Relaxed structures: Ga6TeSe2S3

A uniaxial stress strained Ga6TeSe2S3 along [1-100]. Positive strain is tensile. Indices refer to the conventional cell of the ordered crystal (P3m1). The atoms and the rest of the lattice relaxed, so that the only stress is the imposed one.

Ga6TeSe2S3 (P3m1), relaxed in HSE06+D3 (VASP):
{"group": "P3m1", "cell": {"a": 3.727, "c": 24.325}, "sites": [["Ga", "1a", 0, 0, 0.0571], ["Ga", "1a", 0, 0, 0.956], ["Ga", "1b", "1/3", "2/3", 0.6098], ["Ga", "1b", "1/3", "2/3", 0.7099], ["Ga", "1c", "2/3", "1/3", 0.283], ["Ga", "1c", "2/3", "1/3", 0.3837], ["S", "1b", "1/3", "2/3", 0.4247], ["S", "1c", "2/3", "1/3", 0.098], ["S", "1c", "2/3", "1/3", 0.915], ["Se", "1a", 0, 0, 0.5618], ["Se", "1b", "1/3", "2/3", 0.235], ["Te", "1a", 0, 0, 0.7681]]}

Ga6TeSe2S3 (P3m1), relaxed in rev-vdW-DF2 (VASP):
{"group": "P3m1", "cell": {"a": 3.757, "c": 23.78}, "sites": [["Ga", "1a", 0, 0, 0.058], ["Ga", "1a", 0, 0, 0.9546], ["Ga", "1b", "1/3", "2/3", 0.609], ["Ga", "1b", "1/3", "2/3", 0.7115], ["Ga", "1c", "2/3", "1/3", 0.2816], ["Ga", "1c", "2/3", "1/3", 0.3848], ["S", "1b", "1/3", "2/3", 0.4277], ["S", "1c", "2/3", "1/3", 0.1008], ["S", "1c", "2/3", "1/3", 0.9117], ["Se", "1a", 0, 0, 0.5587], ["Se", "1b", "1/3", "2/3", 0.2314], ["Te", "1a", 0, 0, 0.7719]]}

Ga6TeSe2S3 (P3m1), relaxed in BEEF-vdW (VASP):
{"group": "P3m1", "cell": {"a": 3.808, "c": 25.248}, "sites": [["Ga", "1a", 0, 0, 0.0562], ["Ga", "1a", 0, 0, 0.9573], ["Ga", "1b", "1/3", "2/3", 0.6114], ["Ga", "1b", "1/3", "2/3", 0.7095], ["Ga", "1c", "2/3", "1/3", 0.2833], ["Ga", "1c", "2/3", "1/3", 0.382], ["S", "1b", "1/3", "2/3", 0.422], ["S", "1c", "2/3", "1/3", 0.096], ["S", "1c", "2/3", "1/3", 0.9173], ["Se", "1a", 0, 0, 0.5643], ["Se", "1b", "1/3", "2/3", 0.2363], ["Te", "1a", 0, 0, 0.7665]]}

Ga6TeSe2S3 (P3m1), +0.5% uniaxial strain along [1-100], relaxed in HSE06+D3 (VASP):
{"group": "Cm", "cell": {"a": 6.486, "b": 3.723, "c": 24.32, "beta": 90.1}, "sites": [["Ga", "2a", 0.0006, 0, 0.0572], ["Ga", "2a", 0.1661, 0.5, 0.6096], ["Ga", "2a", 0.1671, 0.5, 0.7098], ["Ga", "2a", 0.3339, 0, 0.283], ["Ga", "2a", 0.3341, 0, 0.3838], ["Ga", "2a", 0.4998, 0.5, 0.9561], ["S", "2a", 0.1673, 0.5, 0.4246], ["S", "2a", 0.3324, 0, 0.9152], ["S", "2a", 0.3337, 0, 0.0979], ["Se", "2a", 0.1663, 0.5, 0.2351], ["Se", "2a", 0.4986, 0.5, 0.5618], ["Te", "2a", 0, 0, 0.7679]]}

Ga6TeSe2S3 (P3m1), +0.5% uniaxial strain along [1-100], relaxed in rev-vdW-DF2 (VASP):
{"group": "Cm", "cell": {"a": 6.54, "b": 3.753, "c": 23.75, "beta": 90.1}, "sites": [["Ga", "2a", 0.0006, 0, 0.0581], ["Ga", "2a", 0.1663, 0.5, 0.6089], ["Ga", "2a", 0.1673, 0.5, 0.7116], ["Ga", "2a", 0.3336, 0, 0.2816], ["Ga", "2a", 0.3339, 0, 0.3849], ["Ga", "2a", 0.4999, 0.5, 0.9546], ["S", "2a", 0.1671, 0.5, 0.4277], ["S", "2a", 0.3326, 0, 0.9117], ["S", "2a", 0.3338, 0, 0.1008], ["Se", "2a", 0.166, 0.5, 0.2314], ["Se", "2a", 0.4987, 0.5, 0.5587], ["Te", "2a", 0.0002, 0, 0.7719]]}

Ga6TeSe2S3 (P3m1), +0.5% uniaxial strain along [1-100], relaxed in r2SCAN+D3(BJ) (VASP):
{"group": "Cm", "cell": {"a": 6.484, "b": 3.72, "c": 23.793, "beta": 90.07}, "sites": [["Ga", "2a", 0.0002, 0, 0.9553], ["Ga", "2a", 0.0005, 0, 0.0579], ["Ga", "2a", 0.1666, 0.5, 0.609], ["Ga", "2a", 0.1671, 0.5, 0.7106], ["Ga", "2a", 0.3334, 0, 0.2822], ["Ga", "2a", 0.3339, 0, 0.3844], ["S", "2a", 0.1669, 0.5, 0.4263], ["S", "2a", 0.3329, 0, 0.9134], ["S", "2a", 0.3336, 0, 0.0997], ["Se", "2a", 0.1659, 0.5, 0.2332], ["Se", "2a", 0.4991, 0.5, 0.56], ["Te", "2a", 0.4999, 0.5, 0.7699]]}

Ga6TeSe2S3 (P3m1), +0.5% uniaxial strain along [1-100], relaxed in BEEF-vdW (VASP) (doubtful: the cells may differ in a second way, such as a distortion that only some of them made, so their differences needn't come from the stated change):
{"group": "Cm", "cell": {"a": 6.628, "b": 3.802, "c": 25.25, "beta": 90.06}, "sites": [["Ga", "2a", 0.0002, 0, 0.9573], ["Ga", "2a", 0.0003, 0, 0.0562], ["Ga", "2a", 0.1745, 0.5, 0.6111], ["Ga", "2a", 0.1753, 0.5, 0.7092], ["Ga", "2a", 0.3257, 0, 0.3823], ["Ga", "2a", 0.3258, 0, 0.2836], ["S", "2a", 0.159, 0.5, 0.4221], ["S", "2a", 0.333, 0, 0.9174], ["S", "2a", 0.3334, 0, 0.0959], ["Se", "2a", 0.007, 0, 0.5641], ["Se", "2a", 0.1583, 0.5, 0.2367], ["Te", "2a", 0.0075, 0, 0.7661]]}

Ga6TeSe2S3 (P3m1), +1% uniaxial strain along [1-100], relaxed in HSE06+D3 (VASP):
{"group": "Cm", "cell": {"a": 6.519, "b": 3.718, "c": 24.239, "beta": 90.2}, "sites": [["Ga", "2a", 0.001, 0, 0.9557], ["Ga", "2a", 0.0021, 0, 0.0571], ["Ga", "2a", 0.166, 0.5, 0.6098], ["Ga", "2a", 0.1677, 0.5, 0.7103], ["Ga", "2a", 0.3329, 0, 0.2827], ["Ga", "2a", 0.3336, 0, 0.3838], ["S", "2a", 0.1666, 0.5, 0.4246], ["S", "2a", 0.333, 0, 0.9149], ["S", "2a", 0.3352, 0, 0.0979], ["Se", "2a", 0.1644, 0.5, 0.2348], ["Se", "2a", 0.4975, 0.5, 0.5619], ["Te", "2a", 0.0001, 0, 0.7684]]}

Ga6TeSe2S3 (P3m1), +1% uniaxial strain along [1-100], relaxed in rev-vdW-DF2 (VASP):
{"group": "Cm", "cell": {"a": 6.572, "b": 3.748, "c": 23.719, "beta": 90.2}, "sites": [["Ga", "2a", 0.0011, 0, 0.0582], ["Ga", "2a", 0.1657, 0.5, 0.6088], ["Ga", "2a", 0.168, 0.5, 0.7116], ["Ga", "2a", 0.334, 0, 0.2815], ["Ga", "2a", 0.3347, 0, 0.385], ["Ga", "2a", 0.4998, 0.5, 0.9545], ["S", "2a", 0.1677, 0.5, 0.4277], ["S", "2a", 0.3317, 0, 0.9117], ["S", "2a", 0.3342, 0, 0.1008], ["Se", "2a", 0.1655, 0.5, 0.2315], ["Se", "2a", 0.4973, 0.5, 0.5587], ["Te", "2a", 0.0004, 0, 0.7719]]}

Ga6TeSe2S3 (P3m1), +1% uniaxial strain along [1-100], relaxed in r2SCAN+D3(BJ) (VASP):
{"group": "Cm", "cell": {"a": 6.516, "b": 3.716, "c": 23.77, "beta": 90.15}, "sites": [["Ga", "2a", 0.0006, 0, 0.9552], ["Ga", "2a", 0.0013, 0, 0.0579], ["Ga", "2a", 0.1666, 0.5, 0.609], ["Ga", "2a", 0.1676, 0.5, 0.7107], ["Ga", "2a", 0.3335, 0, 0.2822], ["Ga", "2a", 0.3337, 0, 0.3845], ["S", "2a", 0.1667, 0.5, 0.4263], ["S", "2a", 0.3326, 0, 0.9134], ["S", "2a", 0.3342, 0, 0.0996], ["Se", "2a", 0.1651, 0.5, 0.2333], ["Se", "2a", 0.4982, 0.5, 0.5601], ["Te", "2a", 0.4999, 0.5, 0.7699]]}

Ga6TeSe2S3 (P3m1), +1% uniaxial strain along [1-100], relaxed in BEEF-vdW (VASP) (doubtful: the cells may differ in a second way, such as a distortion that only some of them made, so their differences needn't come from the stated change):
{"group": "Cm", "cell": {"a": 6.661, "b": 3.798, "c": 25.222, "beta": 90.1}, "sites": [["Ga", "2a", 0.0003, 0, 0.9573], ["Ga", "2a", 0.0008, 0, 0.0564], ["Ga", "2a", 0.1743, 0.5, 0.6111], ["Ga", "2a", 0.1756, 0.5, 0.7093], ["Ga", "2a", 0.3261, 0, 0.3822], ["Ga", "2a", 0.3262, 0, 0.2834], ["S", "2a", 0.1593, 0.5, 0.4219], ["S", "2a", 0.3327, 0, 0.9176], ["S", "2a", 0.3337, 0, 0.096], ["Se", "2a", 0.0061, 0, 0.5642], ["Se", "2a", 0.158, 0.5, 0.2366], ["Te", "2a", 0.0071, 0, 0.7662]]}

Ga6TeSe2S3 (P3m1), +1.5% uniaxial strain along [1-100], relaxed in HSE06+D3 (VASP):
{"group": "Cm", "cell": {"a": 6.551, "b": 3.715, "c": 24.227, "beta": 90.26}, "sites": [["Ga", "2a", 0.0014, 0, 0.9555], ["Ga", "2a", 0.003, 0, 0.0569], ["Ga", "2a", 0.1655, 0.5, 0.61], ["Ga", "2a", 0.1686, 0.5, 0.7106], ["Ga", "2a", 0.3328, 0, 0.2827], ["Ga", "2a", 0.3334, 0, 0.3839], ["S", "2a", 0.1663, 0.5, 0.4245], ["S", "2a", 0.3328, 0, 0.9147], ["S", "2a", 0.3359, 0, 0.0975], ["Se", "2a", 0.1635, 0.5, 0.2349], ["Se", "2a", 0.4964, 0.5, 0.5622], ["Te", "2a", 0.0005, 0, 0.7686]]}

Ga6TeSe2S3 (P3m1), +1.5% uniaxial strain along [1-100], relaxed in rev-vdW-DF2 (VASP):
{"group": "Cm", "cell": {"a": 6.605, "b": 3.744, "c": 23.689, "beta": 90.3}, "sites": [["Ga", "2a", 0.0015, 0, 0.0583], ["Ga", "2a", 0.1653, 0.5, 0.6087], ["Ga", "2a", 0.1686, 0.5, 0.7117], ["Ga", "2a", 0.3345, 0, 0.2814], ["Ga", "2a", 0.3354, 0, 0.385], ["Ga", "2a", 0.4995, 0.5, 0.9545], ["S", "2a", 0.1683, 0.5, 0.4276], ["S", "2a", 0.3308, 0, 0.9118], ["S", "2a", 0.3344, 0, 0.1009], ["Se", "2a", 0.165, 0.5, 0.2314], ["Se", "2a", 0.496, 0.5, 0.5587], ["Te", "2a", 0.0005, 0, 0.7719]]}

Ga6TeSe2S3 (P3m1), +1.5% uniaxial strain along [1-100], relaxed in r2SCAN+D3(BJ) (VASP):
{"group": "Cm", "cell": {"a": 6.548, "b": 3.712, "c": 23.742, "beta": 90.21}, "sites": [["Ga", "2a", 0.0009, 0, 0.9552], ["Ga", "2a", 0.0019, 0, 0.058], ["Ga", "2a", 0.1663, 0.5, 0.6089], ["Ga", "2a", 0.1683, 0.5, 0.7108], ["Ga", "2a", 0.3336, 0, 0.2821], ["Ga", "2a", 0.3338, 0, 0.3845], ["S", "2a", 0.1665, 0.5, 0.4262], ["S", "2a", 0.3323, 0, 0.9135], ["S", "2a", 0.3346, 0, 0.0996], ["Se", "2a", 0.1644, 0.5, 0.2333], ["Se", "2a", 0.4972, 0.5, 0.5601], ["Te", "2a", 0.0001, 0, 0.7699]]}

Ga6TeSe2S3 (P3m1), +1.5% uniaxial strain along [1-100], relaxed in BEEF-vdW (VASP) (doubtful: the cells may differ in a second way, such as a distortion that only some of them made, so their differences needn't come from the stated change):
{"group": "Cm", "cell": {"a": 6.694, "b": 3.793, "c": 25.19, "beta": 90.16}, "sites": [["Ga", "2a", 0.0003, 0, 0.9573], ["Ga", "2a", 0.0013, 0, 0.0565], ["Ga", "2a", 0.1737, 0.5, 0.6111], ["Ga", "2a", 0.176, 0.5, 0.7095], ["Ga", "2a", 0.3266, 0, 0.3821], ["Ga", "2a", 0.3269, 0, 0.2831], ["S", "2a", 0.1596, 0.5, 0.4217], ["S", "2a", 0.3322, 0, 0.9176], ["S", "2a", 0.3339, 0, 0.096], ["Se", "2a", 0.0047, 0, 0.5643], ["Se", "2a", 0.158, 0.5, 0.2364], ["Te", "2a", 0.0068, 0, 0.7663]]}

Ga6TeSe2S3 (P3m1), +1.5% uniaxial strain along [1-100], other dimensions held, relaxed in HSE06+D3 (VASP):
{"group": "Cm", "cell": {"a": 6.551, "b": 3.726, "c": 24.324, "beta": 90.0}, "sites": [["Ga", "2a", 0.1696, 0.5, 0.3904], ["Ga", "2a", 0.1705, 0.5, 0.2901], ["Ga", "2a", 0.335, 0, 0.6161], ["Ga", "2a", 0.3352, 0, 0.7169], ["Ga", "2a", 0.4966, 0.5, 0.044], ["Ga", "2a", 0.4967, 0.5, 0.9429], ["S", "2a", 0.1675, 0.5, 0.5757], ["S", "2a", 0.3291, 0, 0.0845], ["S", "2a", 0.3293, 0, 0.9025], ["Se", "2a", 0.0015, 0, 0.4379], ["Se", "2a", 0.1671, 0.5, 0.7644], ["Te", "2a", 0.0019, 0, 0.2325]]}

Ga6TeSe2S3 (P3m1), +1.5% uniaxial strain along [1-100], other dimensions held, relaxed in rev-vdW-DF2 (VASP):
{"group": "Cm", "cell": {"a": 6.605, "b": 3.757, "c": 23.78, "beta": 90.0}, "sites": [["Ga", "2a", 0.0004, 0, 0.0454], ["Ga", "2a", 0.0009, 0, 0.9419], ["Ga", "2a", 0.166, 0.5, 0.3911], ["Ga", "2a", 0.1676, 0.5, 0.2884], ["Ga", "2a", 0.3343, 0, 0.6152], ["Ga", "2a", 0.3348, 0, 0.7185], ["S", "2a", 0.1668, 0.5, 0.5728], ["S", "2a", 0.3327, 0, 0.0878], ["S", "2a", 0.3333, 0, 0.8996], ["Se", "2a", 0.1665, 0.5, 0.7682], ["Se", "2a", 0.4979, 0.5, 0.4409], ["Te", "2a", 0.4989, 0.5, 0.2285]]}

Ga6TeSe2S3 (P3m1), +1.5% uniaxial strain along [1-100], other dimensions held, relaxed in r2SCAN+D3(BJ) (VASP):
{"group": "Cm", "cell": {"a": 6.548, "b": 3.725, "c": 23.828, "beta": 90.0}, "sites": [["Ga", "2a", 0.0006, 0, 0.0447], ["Ga", "2a", 0.0008, 0, 0.9422], ["Ga", "2a", 0.1671, 0.5, 0.3908], ["Ga", "2a", 0.1677, 0.5, 0.2893], ["Ga", "2a", 0.3336, 0, 0.6156], ["Ga", "2a", 0.3339, 0, 0.7178], ["S", "2a", 0.1661, 0.5, 0.5742], ["S", "2a", 0.333, 0, 0.0862], ["S", "2a", 0.3332, 0, 0.9008], ["Se", "2a", 0.1658, 0.5, 0.7664], ["Se", "2a", 0.499, 0.5, 0.4394], ["Te", "2a", 0.4992, 0.5, 0.2305]]}

Ga6TeSe2S3 (P3m1), +1.5% uniaxial strain along [1-100], other dimensions held, relaxed in BEEF-vdW (VASP) (doubtful: the cells may differ in a second way, such as a distortion that only some of them made, so their differences needn't come from the stated change):
{"group": "Cm", "cell": {"a": 6.694, "b": 3.808, "c": 25.249, "beta": 90.0}, "sites": [["Ga", "2a", 0, 0, 0.9436], ["Ga", "2a", 0.1739, 0.5, 0.3889], ["Ga", "2a", 0.1749, 0.5, 0.2907], ["Ga", "2a", 0.3269, 0, 0.6178], ["Ga", "2a", 0.3281, 0, 0.7166], ["Ga", "2a", 0.5, 0.5, 0.0427], ["S", "2a", 0.1598, 0.5, 0.5783], ["S", "2a", 0.3325, 0, 0.0822], ["S", "2a", 0.3325, 0, 0.9043], ["Se", "2a", 0.0058, 0, 0.4356], ["Se", "2a", 0.16, 0.5, 0.7631], ["Te", "2a", 0.0057, 0, 0.2342]]}
